Relaxed structures: In3Se

Films of In3Se with (11-20) faces were cut to different thicknesses. Each has the bulk's composition, and bare surfaces. The in-plane lattice was held at the bulk's, and all atoms relaxed.

In3Se (R-3m), relaxed in PBEsol:
{"group": "R-3m", "cell": {"a": 3.911, "c": 23.471}, "sites": [["In", "3a", 0, 0, 0], ["In", "6c", 0, 0, 0.2434], ["Se", "3b", 0, 0, 0.5]]}

The (11-20) surface of In3Se (R-3m), 3.9 Å film, relaxed in PBEsol:
8
Lattice="8.1427 -0.0046 0 -1.8748 6.5095 0 0 0 14.9534" pbc="T T F"
In -0.937 3.255 6.078
Se 4.071 -0.002 6.315
In 1.71 1.561 7.027
In 4.557 4.944 7.027
In 5.495 1.689 7.926
In 0.773 4.815 7.926
Se 3.134 3.252 8.638
In 0 0 8.876

The (11-20) surface of In3Se (R-3m), 3.9 Å film, relaxed in r2SCAN:
8
Lattice="8.1372 -0.0476 0 -1.9078 6.6241 0 0 0 14.9534" pbc="T T F"
In -0.954 3.312 6.054
Se 4.069 -0.024 6.355
In 1.684 1.576 7.018
In 4.545 5.001 7.018
In 5.499 1.689 7.936
In 0.73 4.888 7.936
Se 3.115 3.288 8.598
In 0 0 8.9

The (11-20) surface of In3Se (R-3m), 5.9 Å film, relaxed in PBEsol:
12
Lattice="8.1427 -0.0046 0 -1.8748 6.5095 0 0 0 16.9067" pbc="T T F"
Se 4.071 -0.002 6.426
In 1.731 1.632 6.591
In 4.537 4.872 6.591
In -0.937 3.255 6.776
In 0 0 8.453
In 5.365 1.343 8.453
Se 3.134 3.252 8.453
In 0.903 5.162 8.453
In -0.937 3.255 10.131
In 1.731 1.632 10.316
In 4.537 4.872 10.316
Se 4.071 -0.002 10.48

The (11-20) surface of In3Se (R-3m), 5.9 Å film, relaxed in r2SCAN:
12
Lattice="8.1372 -0.0476 0 -1.9078 6.6241 0 0 0 16.9067" pbc="T T F"
Se 4.069 -0.024 6.448
In 1.732 1.647 6.562
In 4.497 4.93 6.562
In -0.954 3.312 6.699
In 0 0 8.453
In 5.382 1.357 8.453
Se 3.115 3.288 8.453
In 0.848 5.219 8.453
In -0.954 3.312 10.208
In 1.732 1.647 10.344
In 4.497 4.93 10.344
Se 4.069 -0.024 10.458

The (11-20) surface of In3Se (R-3m), 7.8 Å film, relaxed in PBEsol:
16
Lattice="8.1427 -0.0046 0 -1.8748 6.5095 0 0 0 18.8601" pbc="T T F"
Se 4.071 -0.002 6.343
In -0.937 3.255 6.607
In 1.656 1.529 6.745
In 4.612 4.975 6.745
In 5.409 1.456 8.237
In 0.858 5.049 8.237
Se 3.134 3.252 8.497
In 0 0 8.804
In -0.937 3.255 10.056
Se 4.071 -0.002 10.363
In 1.796 1.795 10.623
In 4.472 4.71 10.623
In 5.549 1.721 12.115
In 0.719 4.784 12.115
In 0 0 12.253
Se 3.134 3.252 12.517

The (11-20) surface of In3Se (R-3m), 7.8 Å film, relaxed in r2SCAN:
16
Lattice="8.1372 -0.0476 0 -1.9078 6.6241 0 0 0 18.8601" pbc="T T F"
Se 4.069 -0.024 6.36
In -0.954 3.312 6.538
In 1.685 1.569 6.666
In 4.545 5.008 6.666
In 5.428 1.464 8.238
In 0.802 5.112 8.238
Se 3.115 3.288 8.49
In 0 0 8.711
In -0.954 3.312 10.149
Se 4.069 -0.024 10.37
In 1.755 1.8 10.623
In 4.474 4.776 10.623
In 5.499 1.696 12.194
In 0.731 4.881 12.194
In 0 0 12.322
Se 3.115 3.288 12.5

The (11-20) surface of In3Se (R-3m), 9.8 Å film, relaxed in PBEsol:
20
Lattice="8.1427 -0.0046 0 -1.8748 6.5095 0 0 0 20.8134" pbc="T T F"
Se 4.071 -0.002 6.447
In 1.7 1.564 6.618
In 4.568 4.941 6.618
In -0.937 3.255 6.652
In 5.42 1.488 8.346
In 0.847 5.017 8.346
Se 3.134 3.252 8.443
In 0 0 8.616
Se 4.071 -0.002 10.407
In 1.715 1.718 10.407
In -0.937 3.255 10.407
In 4.552 4.787 10.407
In 0 0 12.197
Se 3.134 3.252 12.371
In 5.42 1.488 12.468
In 0.847 5.017 12.468
In 1.7 1.564 14.196
In -0.937 3.255 14.161
In 4.568 4.941 14.196
Se 4.071 -0.002 14.367

The (11-20) surface of In3Se (R-3m), 9.8 Å film, relaxed in r2SCAN:
20
Lattice="8.1372 -0.0476 0 -1.9078 6.6241 0 0 0 20.8134" pbc="T T F"
Se 4.069 -0.024 6.443
In -0.954 3.312 6.488
In 1.739 1.621 6.551
In 4.491 4.955 6.551
In 5.425 1.506 8.314
In 0.804 5.071 8.314
In 0 0 8.493
Se 3.115 3.288 8.463
Se 4.069 -0.024 10.407
In 1.66 1.689 10.407
In -0.954 3.312 10.407
In 4.569 4.888 10.407
In 0 0 12.32
Se 3.115 3.288 12.35
In 5.425 1.506 12.499
In 0.804 5.071 12.499
In 1.739 1.621 14.262
In -0.954 3.312 14.326
In 4.491 4.955 14.262
Se 4.069 -0.024 14.371
